Relaxed structures: CeAl2Ge2

Films of CeAl2Ge2 were cut with (11-20) or (10-11) faces. Each has the bulk's composition, and bare surfaces. The in-plane lattice was held at the bulk's, and all atoms relaxed.

CeAl2Ge2 (P-3m1), spin-polarized, relaxed in r2SCAN:
{"group": "P-3m1", "cell": {"a": 4.245, "c": 6.992}, "sites": [["Al", "2d", "1/3", "2/3", 0.3631], ["Ce", "1a", 0, 0, 0], ["Ge", "2d", "1/3", "2/3", 0.732]]}

The (11-20) surface of CeAl2Ge2 (P-3m1), 8.5 Å film, spin-polarized, relaxed in PBEsol:
20
Lattice="6.7763 0 0 0 7.3437 0 0 0 19.3601" pbc="T T F"
Ge 1.8 1.35 6.316
Ge 4.976 5.993 6.316
Ce 0 3.672 6.648
Al 4.3 1.095 6.666
Al 2.476 6.249 6.666
Ce 0 0 8.484
Al 2.411 2.41 8.552
Al 4.365 4.933 8.552
Ge 5.04 2.48 8.699
Ge 1.736 4.864 8.699
Ge 1.736 1.192 10.661
Ge 5.04 6.151 10.661
Al 4.365 1.262 10.808
Al 2.411 6.082 10.808
Ce 0 3.672 10.877
Ce 0 0 12.713
Al 2.476 2.577 12.695
Al 4.3 4.767 12.695
Ge 4.976 2.321 13.045
Ge 1.8 5.022 13.045

The (10-11) surface of CeAl2Ge2 (P-3m1), 9.7 Å film, spin-polarized, relaxed in PBEsol:
15
Lattice="7.9934 -0.0001 0 -1.1244 4.0881 0 0 0 21.4537" pbc="T T F"
Ge 0.266 0.073 7.153
Al 0.879 2.44 7.202
Ge 3.219 3.084 7.49
Ce 5.739 1.579 7.666
Al 2.709 0.745 8.487
Al 6.676 4.035 9.684
Ge 6.15 1.692 10.553
Ce 3.496 3.16 10.727
Ge 1.966 0.541 10.901
Al 0.316 2.286 11.77
Al 5.408 1.487 12.967
Ce 2.377 0.654 13.788
Ge 3.773 3.236 13.963
Ge -0.143 2.159 14.301
Al 6.113 3.88 14.251
